La2B3C (Imm2)

La2B3C was modelled from YB2 (P6/mmm) by replacing 25% of the B by C in an ordered pattern, then replacing Y by La.

Method
We optimised the atoms and lattice with plane-wave r2SCAN in our DFT code, keeping the symmetry. We then ran RPA@r2SCAN (VASP) on the result. For comparison we relaxed it with the hybrid HSE06 (our DFT code) and PBEsol (our DFT code).

Computing times, on virtual CPUs of a shared AMD EPYC server
Method | k-points | One run
r2SCAN (our DFT code) | 14×14×14 | 2.8 min on 1 CPU
PBEsol (our DFT code) | 14×14×14 | 98 s on 1 CPU
HSE06 (our DFT code) | 11×11×11 | 55 s on 8 CPUs
RPA@r2SCAN (VASP) | n/a | not given
One run is the wall time to compute the 6-atom cell from scratch, at fixed geometry with those k-points, plus any analysis of its bands, orbitals and charges, which differs between methods. The RPA's time for a cell covers about twenty starts of its program, on the primitive cell and several k-meshes, which count as one run.

The formation energy's elemental references include diamond-cubic C. The RPA's numerical error is about 5 meV per atom in a crystal with a clear gap and 15 in one without, or at times three times that, so it doesn't resolve smaller differences. HSE06 tends to make a metal's bands too wide and its moments too large, so a GGA is often nearer to measurement. The density of states is a broadened average over interpolated bands, and can be 20% or more from the value at the Fermi level itself.

Structure
The crystal is orthorhombic (Imm2). Its primitive cell in extended XYZ format, in Å:
6
Lattice="3.1644 0 0 1.5822 2.7326 4.4712 -1.5822 -2.7326 4.4712" pbc="T T T"
C 1.582 -0.867 6.707
B 1.582 -0.945 2.236
B 1.582 0.964 2.236
B 1.582 0.842 6.707
La 3.164 0.002 0.03
La 3.164 0.002 4.441

Properties
Formation energy (eV/atom): r2SCAN gives −0.237, HSE06 gives −0.190, PBEsol gives −0.247, RPA@r2SCAN gives −0.176
Volume per atom (Å³): r2SCAN gives 12.89, HSE06 gives 12.76, PBEsol gives 12.44
Bulk modulus (GPa): PBEsol gives 151
Density of states at E_F (states/eV per atom): r2SCAN gives 0.33, HSE06 gives 0.22, PBEsol gives 0.38
Shear modulus (GPa): PBEsol gives 126
Debye temperature from elasticity (K): PBEsol gives 593

It has no band gap in r2SCAN, and the states at the Fermi level are mainly La d and B p. It has none in HSE06 either. The machine-learned potential PET-OMAD-S disagrees on the shear modulus, giving 183 GPa.

Stability
At 0 K, r2SCAN finds no imaginary vibration at the zone centre.